Relaxed structures: AlBP2

A uniaxial stress strained AlBP2 along [0001]. Positive strain is tensile. Indices refer to the conventional cell of the ordered crystal (R3m). On the cubic axes of the simpler crystal in which B and Al aren't told apart, [0001] is of the type <111>. The atoms and the rest of the lattice relaxed, so that the only stress is the imposed one.

AlBP2 (R3m), relaxed in r2SCAN (VASP):
{"group": "R3m", "cell": {"a": 3.525, "c": 17.831}, "sites": [["Al", "3a", 0, 0, 0.9987], ["B", "3a", 0, 0, 0.4979], ["P", "3a", 0, 0, 0.3874], ["P", "3a", 0, 0, 0.866]]}

AlBP2 (R3m), relaxed in r2SCANh (VASP):
{"group": "R3m", "cell": {"a": 3.517, "c": 17.811}, "sites": [["Al", "3a", 0, 0, 0.0013], ["B", "3a", 0, 0, 0.502], ["P", "3a", 0, 0, 0.1341], ["P", "3a", 0, 0, 0.6126]]}

AlBP2 (R3m), -1% uniaxial strain along [0001], relaxed in r2SCAN (VASP):
{"group": "R3m", "cell": {"a": 3.533, "c": 17.65}, "sites": [["Al", "3a", 0, 0, 0.9989], ["B", "3a", 0, 0, 0.4982], ["P", "3a", 0, 0, 0.387], ["P", "3a", 0, 0, 0.8659]]}

AlBP2 (R3m), -1% uniaxial strain along [0001], relaxed in PBEsol (Quantum ESPRESSO):
{"group": "R3m", "cell": {"a": 3.511, "c": 17.666}, "sites": [["Al", "3a", 0, 0, 0.0017], ["B", "3a", 0, 0, 0.5015], ["P", "3a", 0, 0, 0.1347], ["P", "3a", 0, 0, 0.6121]]}

AlBP2 (R3m), -1% uniaxial strain along [0001], relaxed in LDA (GPAW):
{"group": "R3m", "cell": {"a": 3.491, "c": 17.57}, "sites": [["Al", "3a", 0, 0, 0.9982], ["B", "3a", 0, 0, 0.4986], ["P", "3a", 0, 0, 0.3879], ["P", "3a", 0, 0, 0.8653]]}

AlBP2 (R3m), -1% uniaxial strain along [0001], relaxed in r2SCANh (VASP):
{"group": "R3m", "cell": {"a": 3.525, "c": 17.632}, "sites": [["Al", "3a", 0, 0, 0.9988], ["B", "3a", 0, 0, 0.4982], ["P", "3a", 0, 0, 0.3871], ["P", "3a", 0, 0, 0.8659]]}

AlBP2 (R3m), +1% uniaxial strain along [0001], relaxed in r2SCAN (VASP):
{"group": "R3m", "cell": {"a": 3.519, "c": 18.007}, "sites": [["Al", "3a", 0, 0, 0.0014], ["B", "3a", 0, 0, 0.5022], ["P", "3a", 0, 0, 0.134], ["P", "3a", 0, 0, 0.6124]]}

AlBP2 (R3m), +1% uniaxial strain along [0001], relaxed in PBEsol (Quantum ESPRESSO):
{"group": "R3m", "cell": {"a": 3.496, "c": 18.023}, "sites": [["Al", "3a", 0, 0, 0.002], ["B", "3a", 0, 0, 0.5019], ["P", "3a", 0, 0, 0.1345], ["P", "3a", 0, 0, 0.6115]]}

AlBP2 (R3m), +1% uniaxial strain along [0001], relaxed in LDA (GPAW):
{"group": "R3m", "cell": {"a": 3.476, "c": 17.925}, "sites": [["Al", "3a", 0, 0, 0.002], ["B", "3a", 0, 0, 0.5019], ["P", "3a", 0, 0, 0.1346], ["P", "3a", 0, 0, 0.6114]]}

AlBP2 (R3m), +1% uniaxial strain along [0001], relaxed in r2SCANh (VASP):
{"group": "R3m", "cell": {"a": 3.51, "c": 17.988}, "sites": [["Al", "3a", 0, 0, 0.0014], ["B", "3a", 0, 0, 0.5022], ["P", "3a", 0, 0, 0.1341], ["P", "3a", 0, 0, 0.6123]]}

AlBP2 (R3m), +2% uniaxial strain along [0001], relaxed in r2SCAN (VASP):
{"group": "R3m", "cell": {"a": 3.513, "c": 18.185}, "sites": [["Al", "3a", 0, 0, 0.9985], ["B", "3a", 0, 0, 0.4976], ["P", "3a", 0, 0, 0.3879], ["P", "3a", 0, 0, 0.866]]}

AlBP2 (R3m), +2% uniaxial strain along [0001], relaxed in PBEsol (Quantum ESPRESSO):
{"group": "R3m", "cell": {"a": 3.49, "c": 18.201}, "sites": [["Al", "3a", 0, 0, 0.9979], ["B", "3a", 0, 0, 0.4978], ["P", "3a", 0, 0, 0.3887], ["P", "3a", 0, 0, 0.8655]]}

AlBP2 (R3m), +2% uniaxial strain along [0001], relaxed in LDA (GPAW):
{"group": "R3m", "cell": {"a": 3.469, "c": 18.102}, "sites": [["Al", "3a", 0, 0, 0.9979], ["B", "3a", 0, 0, 0.4979], ["P", "3a", 0, 0, 0.3888], ["P", "3a", 0, 0, 0.8654]]}

AlBP2 (R3m), +2% uniaxial strain along [0001], relaxed in r2SCANh (VASP):
{"group": "R3m", "cell": {"a": 3.504, "c": 18.167}, "sites": [["Al", "3a", 0, 0, 0.9985], ["B", "3a", 0, 0, 0.4976], ["P", "3a", 0, 0, 0.3879], ["P", "3a", 0, 0, 0.866]]}

AlBP2 (R3m), +2% uniaxial strain along [0001], other dimensions held, relaxed in r2SCAN (VASP):
{"group": "R3m", "cell": {"a": 3.526, "c": 18.185}, "sites": [["Al", "3a", 0, 0, 0.9987], ["B", "3a", 0, 0, 0.4975], ["P", "3a", 0, 0, 0.3877], ["P", "3a", 0, 0, 0.866]]}

AlBP2 (R3m), +2% uniaxial strain along [0001], other dimensions held, relaxed in PBEsol (Quantum ESPRESSO):
{"group": "R3m", "cell": {"a": 3.504, "c": 18.201}, "sites": [["Al", "3a", 0, 0, 0.0019], ["B", "3a", 0, 0, 0.5022], ["P", "3a", 0, 0, 0.1345], ["P", "3a", 0, 0, 0.6114]]}

AlBP2 (R3m), +2% uniaxial strain along [0001], other dimensions held, relaxed in LDA (GPAW):
{"group": "R3m", "cell": {"a": 3.483, "c": 18.102}, "sites": [["Al", "3a", 0, 0, 0.0019], ["B", "3a", 0, 0, 0.5022], ["P", "3a", 0, 0, 0.1346], ["P", "3a", 0, 0, 0.6113]]}

AlBP2 (R3m), +2% uniaxial strain along [0001], other dimensions held, relaxed in r2SCANh (VASP):
{"group": "R3m", "cell": {"a": 3.517, "c": 18.167}, "sites": [["Al", "3a", 0, 0, 0.9987], ["B", "3a", 0, 0, 0.4976], ["P", "3a", 0, 0, 0.3878], ["P", "3a", 0, 0, 0.866]]}
